HfTi4S3Se7 (P3m1)

The starting structure is that of HfTi4Se10 (P-3m1), with 3/10 of the Se replaced by S in one ordered arrangement.

Structure relaxed by r2SCAN+D3(BJ) in the program VASP. Also run on that structure: LDA (GPAW). Relaxed separately: PBE+D3(BJ) (VASP).

Computing times, on virtual CPUs of a shared server
Method | k-points | One run
r2SCAN+D3(BJ) (VASP) | 10×10×1 | not given
r2SCAN+D3(BJ) (GPAW) | 10×10×1 | 4.2 min on 8 CPUs
PBE+D3(BJ) (VASP) | 10×10×1 | not given
LDA (GPAW) | 10×10×1 | 7.6 min on 2 CPUs
r2SCAN+rVV10 (VASP) | 10×10×1 | not given
One run is the wall time to compute the 15-atom cell from scratch, at fixed geometry with those k-points, plus any analysis of its bands, orbitals and charges, which differs between methods.

The density of states is a broadened average over interpolated bands, and can be 20% or more from the value at the Fermi level itself. The formation energy's elemental references include the S8 molecule.

data_HfTi4S3Se7
_symmetry_space_group_name_H-M 'P3m1'
_symmetry_Int_Tables_number 156
_cell_length_a 3.545
_cell_length_b 3.545
_cell_length_c 29.83
_cell_angle_alpha 90
_cell_angle_beta 90
_cell_angle_gamma 120
loop_
_atom_site_label
_atom_site_fract_x
_atom_site_fract_y
_atom_site_fract_z
S1 0.6667 0.3333 0.6506
S2 0.3333 0.6667 0.5523
S3 0.3333 0.6667 0.3486
Ti1 0 0 0.305
Ti2 0 0 0.101
Ti3 0 0 0.8983
Ti4 0 0 0.6942
Se1 0.6667 0.3333 0.2527
Se2 0.6667 0.3333 0.05
Se3 0.6667 0.3333 0.8474
Se4 0.6667 0.3333 0.4484
Se5 0.3333 0.6667 0.1518
Se6 0.3333 0.6667 0.9493
Se7 0.3333 0.6667 0.7465
Hf1 0 0 0.5039

Property | Method and value
Formation energy (eV/atom) | r2SCAN+D3(BJ) gives −1.436, PBE+D3(BJ) gives −1.248
Density of states within 0.4 eV of E_F (states/eV per atom) | r2SCAN+D3(BJ) gives 0.18, PBE+D3(BJ) gives 0.28, LDA gives 0.28

The tight-binding model GFN1-xTB has no result, as it failed a test of convergence.